Relaxed structures: HfZr3Sn2N2

One point defect at a time was put into HfZr3Sn2N2: N vacancy (next to 3 Hf and 3 Zr); Zr-on-Hf antisite. The perfect cell has 32 atoms. Its lattice was held, and the atoms relaxed.

A neutral N vacancy (next to 3 Hf and 3 Zr) in HfZr3Sn2N2 (P3m1), 32-atom cell, relaxed in r2SCAN:
{"group": "P3m1", "cell": {"a": 6.582, "c": 14.625}, "sites": [["Hf", "1c", "2/3", "1/3", 0.0005], ["Hf", "3d", 0.1674, 0.3348, 0.0008], ["N", "1a", 0, 0, 0.5858], ["N", "3d", 0.5, 0.0001, 0.5855], ["N", "3d", 0.5002, 0.0004, 0.0803], ["Sn", "1b", "1/3", "2/3", 0.8388], ["Sn", "1c", "2/3", "1/3", 0.3333], ["Sn", "3d", 0.1671, 0.3342, 0.3342], ["Sn", "3d", 0.3347, 0.1673, 0.8366], ["Zr", "1b", "1/3", "2/3", 0.1675], ["Zr", "1b", "1/3", "2/3", 0.5011], ["Zr", "1c", "2/3", "1/3", 0.6699], ["Zr", "3d", 0.1665, 0.333, 0.6722], ["Zr", "3d", 0.3325, 0.1662, 0.4992], ["Zr", "3d", 0.3375, 0.1688, 0.1684]]}

A neutral N vacancy (next to 3 Hf and 3 Zr) in HfZr3Sn2N2 (P3m1), 32-atom cell, relaxed in PBEsol:
{"group": "P3m1", "cell": {"a": 6.523, "c": 14.541}, "sites": [["Hf", "1c", "2/3", "1/3", 0.0004], ["Hf", "3d", 0.168, 0.336, 0.0004], ["N", "1a", 0, 0, 0.5856], ["N", "3d", 0, 0.5, 0.5854], ["N", "3d", 0.5002, 0.0003, 0.0811], ["Sn", "1b", "1/3", "2/3", 0.8379], ["Sn", "1c", "2/3", "1/3", 0.3337], ["Sn", "3d", 0.1669, 0.3337, 0.3343], ["Sn", "3d", 0.3343, 0.1671, 0.8362], ["Zr", "1b", "1/3", "2/3", 0.1678], ["Zr", "1b", "1/3", "2/3", 0.5011], ["Zr", "1c", "2/3", "1/3", 0.6695], ["Zr", "3d", 0.1665, 0.333, 0.6714], ["Zr", "3d", 0.3327, 0.1664, 0.4997], ["Zr", "3d", 0.339, 0.1695, 0.169]]}

A neutral Zr-on-Hf antisite in HfZr3Sn2N2 (P3m1), 32-atom cell, relaxed in r2SCAN:
{"group": "P3m1", "cell": {"a": 6.582, "c": 14.625}, "sites": [["Hf", "3d", 0.3332, 0.1666, 0.9998], ["N", "1c", "2/3", "1/3", 0.0797], ["N", "1c", "2/3", "1/3", 0.5855], ["N", "3d", 0.1631, 0.3262, 0.0811], ["N", "3d", 0.1667, 0.3333, 0.5854], ["Sn", "1a", 0, 0, 0.8366], ["Sn", "1b", "1/3", "2/3", 0.3346], ["Sn", "3d", 0.3346, 0.1673, 0.3346], ["Sn", "3d", 0.5006, 0.0012, 0.8361], ["Zr", "1a", 0, 0, 0.1707], ["Zr", "1a", 0, 0, 0.4998], ["Zr", "1b", "1/3", "2/3", 0.6714], ["Zr", "1b", "1/3", "2/3", 0.9982], ["Zr", "3d", 0.0013, 0.5006, 0.1691], ["Zr", "3d", 0.3331, 0.1665, 0.6712], ["Zr", "3d", 0.5, 0, 0.5]]}

A neutral Zr-on-Hf antisite in HfZr3Sn2N2 (P3m1), 32-atom cell, relaxed in PBEsol:
{"group": "P3m1", "cell": {"a": 6.523, "c": 14.541}, "sites": [["Hf", "3d", 0.333, 0.1665, 0.9999], ["N", "1c", "2/3", "1/3", 0.0808], ["N", "1c", "2/3", "1/3", 0.5853], ["N", "3d", 0.164, 0.328, 0.0819], ["N", "3d", 0.1667, 0.3333, 0.5853], ["Sn", "1a", 0, 0, 0.8362], ["Sn", "1b", "1/3", "2/3", 0.3345], ["Sn", "3d", 0.3343, 0.1671, 0.3346], ["Sn", "3d", 0.5005, 0.001, 0.8358], ["Zr", "1a", 0, 0, 0.1703], ["Zr", "1a", 0, 0, 0.5], ["Zr", "1b", "1/3", "2/3", 0.6708], ["Zr", "1b", "1/3", "2/3", 0.9987], ["Zr", "3d", 0.0009, 0.5004, 0.169], ["Zr", "3d", 0.3332, 0.1666, 0.6707], ["Zr", "3d", 0.5, 0, 0.5002]]}
